Relaxed structures from a DFT study of N on O's site in BeO (P63mc)

They can include metastable forms, forms that only their symmetry keeps from distorting, and reference structures, such as a clean host or a free molecule. Many lattices were held, and may come from another functional.

A supercell with the defect (36 Be, 1 N and 35 O atoms, charge -1), relaxed in r2SCAN:
72
Lattice="8.0785 0 0 4.0393 6.9962 0 0 0 8.7474" pbc="T T T"
Be 2.685 1.547 0.009
Be 5.397 1.547 0.009
Be 4.041 3.885 0.008
Be 6.744 3.881 0.009
Be 9.416 3.881 0.009
Be 5.388 6.229 0.009
Be 8.08 6.218 0.002
Be 10.772 6.229 0.009
Be 8.08 1.553 0.063
O 2.719 1.552 1.651
O 5.363 1.552 1.651
N 8.08 1.553 1.663
O 4.041 3.885 1.653
O 6.723 3.908 1.651
O 9.438 3.908 1.651
O 5.401 6.197 1.651
O 8.08 6.217 1.652
O 10.759 6.197 1.651
Be 1.303 0.803 2.171
Be 4.038 0.782 2.182
Be 6.773 0.803 2.171
Be 2.681 3.104 2.176
Be 5.395 3.104 2.176
Be 8.077 3.062 2.171
Be 6.728 5.441 2.182
Be 9.427 5.441 2.182
Be 4.038 5.455 2.176
O 4.038 0.777 3.845
O 2.691 3.111 3.84
O 5.384 3.111 3.84
O 4.038 5.443 3.84
O 6.732 5.444 3.845
O 9.422 5.444 3.845
O 1.363 0.768 3.869
O 6.712 0.768 3.869
O 8.077 3.132 3.869
Be 8.08 1.553 4.332
Be 2.692 1.549 4.372
Be 5.39 1.549 4.372
Be 4.041 3.885 4.366
Be 6.739 3.886 4.372
Be 9.421 3.886 4.372
Be 5.39 6.222 4.372
Be 8.08 6.218 4.371
Be 10.77 6.222 4.372
O 2.7 1.557 6.027
O 5.382 1.557 6.027
O 8.08 1.553 6.019
O 4.041 3.885 6.027
O 6.728 3.888 6.027
O 9.433 3.888 6.027
O 5.387 6.211 6.027
O 8.08 6.217 6.027
O 10.774 6.211 6.027
Be 1.341 0.781 6.559
Be 4.038 0.781 6.566
Be 6.735 0.781 6.559
Be 2.691 3.11 6.565
Be 5.385 3.11 6.565
Be 8.077 3.106 6.559
Be 4.038 5.444 6.565
Be 6.729 5.442 6.566
Be 9.426 5.442 6.566
O 1.361 0.769 8.186
O 4.038 0.777 8.21
O 6.714 0.769 8.186
O 2.692 3.111 8.214
O 5.384 3.111 8.214
O 8.077 3.13 8.186
O 4.038 5.442 8.214
O 6.732 5.444 8.21
O 9.422 5.444 8.21

A supercell with the defect (96 Be, 1 N and 95 O atoms, charge -1), relaxed in r2SCAN:
192
Lattice="10.7714 0 0 5.3857 9.3283 0 0 0 13.1211" pbc="T T T"
Be 2.682 1.549 0.01
Be 8.089 1.548 0.01
Be 5.385 1.552 0.004
Be 4.035 3.884 0.005
Be 6.736 3.884 0.005
Be 9.436 3.88 0.01
Be 12.107 3.88 0.01
Be 5.386 6.224 0.005
Be 8.081 6.22 0.004
Be 10.771 6.217 0.002
Be 13.462 6.22 0.004
Be 6.732 8.563 0.01
Be 9.423 8.551 0.002
Be 12.119 8.551 0.002
Be 14.811 8.563 0.01
Be 10.771 1.554 0.065
O 2.725 1.553 1.651
O 5.385 1.554 1.653
O 8.046 1.553 1.651
N 10.771 1.554 1.665
O 4.042 3.888 1.653
O 6.729 3.888 1.653
O 9.41 3.915 1.651
O 12.132 3.915 1.651
O 5.385 6.215 1.653
O 8.079 6.219 1.653
O 10.771 6.224 1.653
O 13.463 6.219 1.653
O 6.749 8.523 1.651
O 9.429 8.548 1.653
O 12.113 8.548 1.653
O 14.793 8.523 1.651
Be 1.306 0.802 2.172
Be 4.037 0.78 2.185
Be 6.735 0.78 2.185
Be 9.466 0.801 2.172
Be 2.679 3.102 2.178
Be 5.386 3.109 2.183
Be 8.093 3.101 2.178
Be 10.772 3.062 2.172
Be 4.039 5.442 2.183
Be 6.733 5.442 2.183
Be 9.425 5.439 2.185
Be 12.119 5.439 2.185
Be 5.386 7.79 2.178
Be 8.076 7.775 2.185
Be 10.772 7.774 2.185
Be 13.467 7.775 2.185
O 4.045 0.776 3.845
O 6.727 0.776 3.845
O 2.693 3.11 3.842
O 5.386 3.109 3.841
O 8.079 3.109 3.842
O 4.039 5.442 3.841
O 6.733 5.442 3.841
O 9.424 5.447 3.845
O 12.119 5.447 3.845
O 5.386 7.774 3.842
O 8.083 7.77 3.845
O 10.772 7.774 3.843
O 13.46 7.77 3.845
O 1.367 0.766 3.871
O 9.405 0.766 3.871
O 10.772 3.133 3.871
Be 10.771 1.554 4.325
Be 2.689 1.55 4.371
Be 8.082 1.55 4.371
Be 5.386 1.553 4.371
Be 4.036 3.885 4.368
Be 6.736 3.885 4.368
Be 9.431 3.886 4.371
Be 12.112 3.886 4.371
Be 5.386 6.223 4.368
Be 8.08 6.22 4.371
Be 10.771 6.218 4.371
Be 13.462 6.22 4.371
Be 6.734 8.556 4.371
Be 9.424 8.551 4.371
Be 12.118 8.551 4.371
Be 14.808 8.556 4.371
O 2.698 1.557 6.034
O 5.385 1.555 6.03
O 8.073 1.557 6.034
O 10.771 1.554 6.027
O 4.041 3.887 6.027
O 6.73 3.887 6.027
O 9.42 3.89 6.034
O 12.122 3.89 6.034
O 5.385 6.217 6.027
O 8.078 6.218 6.03
O 10.771 6.219 6.03
O 13.465 6.218 6.03
O 6.732 8.545 6.034
O 14.81 8.545 6.034
O 9.425 8.55 6.03
O 12.117 8.55 6.03
Be 1.343 0.78 6.551
Be 4.039 0.779 6.56
Be 6.733 0.779 6.56
Be 9.429 0.78 6.551
Be 2.694 3.11 6.559
Be 5.386 3.11 6.559
Be 8.079 3.11 6.559
Be 10.772 3.105 6.551
Be 4.04 5.441 6.559
Be 6.732 5.441 6.559
Be 9.425 5.44 6.56
Be 12.119 5.44 6.56
Be 5.386 7.773 6.559
Be 8.077 7.774 6.56
Be 10.772 7.774 6.56
Be 13.466 7.774 6.56
O 1.348 0.777 8.211
O 4.041 0.777 8.214
O 6.731 0.777 8.214
O 9.424 0.777 8.211
O 2.695 3.111 8.213
O 5.386 3.11 8.214
O 8.077 3.111 8.213
O 10.772 3.111 8.211
O 4.04 5.442 8.214
O 6.732 5.442 8.214
O 9.425 5.444 8.214
O 12.118 5.444 8.214
O 5.386 7.772 8.213
O 8.08 7.773 8.214
O 10.772 7.774 8.214
O 13.463 7.773 8.214
Be 2.692 1.554 8.747
Be 5.386 1.554 8.749
Be 8.079 1.554 8.747
Be 10.771 1.555 8.746
Be 4.039 3.886 8.75
Be 6.733 3.886 8.75
Be 9.425 3.886 8.747
Be 12.117 3.886 8.747
Be 5.386 6.219 8.75
Be 8.079 6.219 8.749
Be 10.771 6.218 8.749
Be 13.464 6.219 8.749
Be 6.732 8.552 8.747
Be 9.425 8.551 8.749
Be 12.118 8.551 8.749
Be 14.811 8.552 8.747
O 2.696 1.556 10.392
O 5.385 1.555 10.399
O 8.075 1.556 10.392
O 10.771 1.554 10.39
O 4.04 3.887 10.4
O 6.731 3.887 10.4
O 9.422 3.889 10.392
O 12.121 3.889 10.392
O 5.385 6.217 10.4
O 8.077 6.218 10.399
O 10.771 6.219 10.398
O 13.465 6.218 10.399
O 6.732 8.547 10.392
O 14.81 8.547 10.392
O 9.425 8.551 10.398
O 12.117 8.551 10.398
Be 1.346 0.778 10.939
Be 4.038 0.779 10.938
Be 6.734 0.779 10.938
Be 9.426 0.778 10.939
Be 2.69 3.108 10.939
Be 5.386 3.11 10.939
Be 8.082 3.108 10.939
Be 10.772 3.109 10.939
Be 4.039 5.442 10.939
Be 6.733 5.442 10.939
Be 9.425 5.439 10.938
Be 12.118 5.439 10.938
Be 5.386 7.777 10.939
Be 8.077 7.775 10.938
Be 10.772 7.774 10.937
Be 13.467 7.775 10.938
O 1.365 0.767 12.559
O 4.044 0.776 12.583
O 6.728 0.776 12.583
O 9.407 0.767 12.559
O 2.693 3.11 12.585
O 5.386 3.11 12.587
O 8.079 3.11 12.584
O 10.772 3.13 12.559
O 4.04 5.442 12.587
O 6.733 5.442 12.587
O 9.425 5.446 12.583
O 12.119 5.446 12.583
O 5.386 7.774 12.584
O 8.082 7.771 12.583
O 10.772 7.774 12.584
O 13.461 7.771 12.583

A supercell with the defect (36 Be, 1 N and 35 O atoms, charge -1), relaxed in HSE06 with r2SCAN's correction to the forces for the k-mesh:
72
Lattice="8.0527 0 0 4.0263 6.9738 0 0 0 8.7199" pbc="T T T"
Be 2.676 1.542 0.01
Be 5.38 1.542 0.009
Be 4.028 3.873 0.009
Be 6.723 3.868 0.009
Be 9.386 3.868 0.009
Be 5.371 6.21 0.01
Be 8.054 6.198 0.003
Be 10.738 6.21 0.009
Be 8.054 1.548 0.059
O 2.71 1.546 1.646
O 5.346 1.546 1.646
O 4.028 3.873 1.649
O 6.702 3.895 1.646
O 9.407 3.895 1.646
O 5.385 6.178 1.646
O 8.055 6.197 1.647
O 10.725 6.178 1.646
N 8.055 1.548 1.659
Be 1.303 0.798 2.167
Be 4.025 0.779 2.176
Be 6.748 0.798 2.167
Be 2.672 3.094 2.169
Be 5.378 3.094 2.17
Be 8.051 3.056 2.166
Be 4.025 5.438 2.169
Be 6.707 5.424 2.176
Be 9.396 5.424 2.176
O 4.025 0.775 3.833
O 2.682 3.101 3.828
O 5.367 3.101 3.828
O 4.025 5.426 3.828
O 6.711 5.427 3.833
O 9.392 5.427 3.833
O 1.36 0.765 3.856
O 6.69 0.765 3.856
O 8.051 3.123 3.856
Be 8.054 1.549 4.315
Be 2.684 1.545 4.358
Be 5.372 1.545 4.358
Be 4.028 3.873 4.353
Be 6.716 3.874 4.358
Be 9.392 3.874 4.358
Be 5.373 6.201 4.358
Be 8.054 6.198 4.358
Be 10.736 6.201 4.358
O 8.055 1.548 5.996
O 2.692 1.552 6.008
O 5.365 1.552 6.008
O 4.028 3.873 6.008
O 6.706 3.876 6.008
O 9.403 3.876 6.008
O 5.37 6.191 6.008
O 8.055 6.197 6.009
O 10.74 6.191 6.008
Be 1.337 0.778 6.536
Be 4.025 0.778 6.546
Be 6.713 0.778 6.536
Be 2.683 3.1 6.545
Be 5.368 3.1 6.545
Be 8.052 3.096 6.536
Be 4.025 5.426 6.545
Be 6.707 5.424 6.546
Be 9.396 5.424 6.546
O 1.356 0.768 8.16
O 4.025 0.775 8.185
O 6.694 0.768 8.159
O 2.683 3.101 8.188
O 5.366 3.101 8.188
O 8.051 3.118 8.159
O 4.025 5.425 8.188
O 6.71 5.426 8.185
O 9.392 5.426 8.185

A supercell with the defect (36 Be, 1 N and 35 O atoms, charge -1), relaxed in PBEsol with r2SCAN's correction to the forces for the k-mesh:
72
Lattice="8.0834 0 0 4.0417 7.0004 0 0 0 8.7516" pbc="T T T"
Be 2.686 1.548 0.01
Be 5.401 1.548 0.01
Be 4.043 3.888 0.01
Be 6.749 3.882 0.01
Be 9.421 3.882 0.01
Be 5.391 6.234 0.01
Be 8.085 6.221 0.003
Be 10.779 6.234 0.01
Be 8.085 1.554 0.058
O 2.72 1.551 1.653
O 5.367 1.551 1.653
N 8.085 1.554 1.665
O 4.044 3.888 1.656
O 6.729 3.91 1.653
O 9.442 3.91 1.653
O 5.405 6.202 1.653
O 8.085 6.221 1.654
O 10.766 6.202 1.653
Be 1.308 0.801 2.175
Be 4.04 0.782 2.185
Be 6.773 0.801 2.175
Be 2.681 3.106 2.178
Be 5.399 3.106 2.178
Be 8.082 3.068 2.175
Be 6.733 5.445 2.185
Be 9.431 5.445 2.185
Be 4.04 5.46 2.178
O 4.04 0.778 3.846
O 2.693 3.113 3.841
O 5.387 3.113 3.841
O 4.04 5.447 3.841
O 6.736 5.447 3.846
O 9.427 5.447 3.846
O 1.365 0.768 3.869
O 6.715 0.768 3.869
O 8.082 3.136 3.869
Be 8.085 1.554 4.328
Be 2.695 1.55 4.374
Be 5.392 1.55 4.374
Be 4.043 3.888 4.369
Be 6.742 3.888 4.374
Be 9.428 3.888 4.374
Be 5.393 6.224 4.374
Be 8.085 6.221 4.375
Be 10.777 6.224 4.374
O 2.702 1.558 6.029
O 5.385 1.558 6.029
O 8.085 1.554 6.016
O 4.044 3.888 6.029
O 6.732 3.89 6.029
O 9.439 3.89 6.029
O 5.39 6.214 6.029
O 8.085 6.221 6.031
O 10.781 6.214 6.029
Be 1.342 0.781 6.558
Be 4.04 0.782 6.57
Be 6.739 0.781 6.558
Be 2.693 3.112 6.569
Be 5.388 3.112 6.569
Be 8.082 3.108 6.558
Be 4.04 5.447 6.569
Be 6.733 5.445 6.57
Be 9.431 5.445 6.57
O 1.36 0.771 8.188
O 4.04 0.778 8.215
O 6.72 0.771 8.188
O 2.693 3.113 8.218
O 5.387 3.113 8.218
O 8.082 3.13 8.188
O 4.04 5.446 8.218
O 6.736 5.447 8.215
O 9.428 5.447 8.215
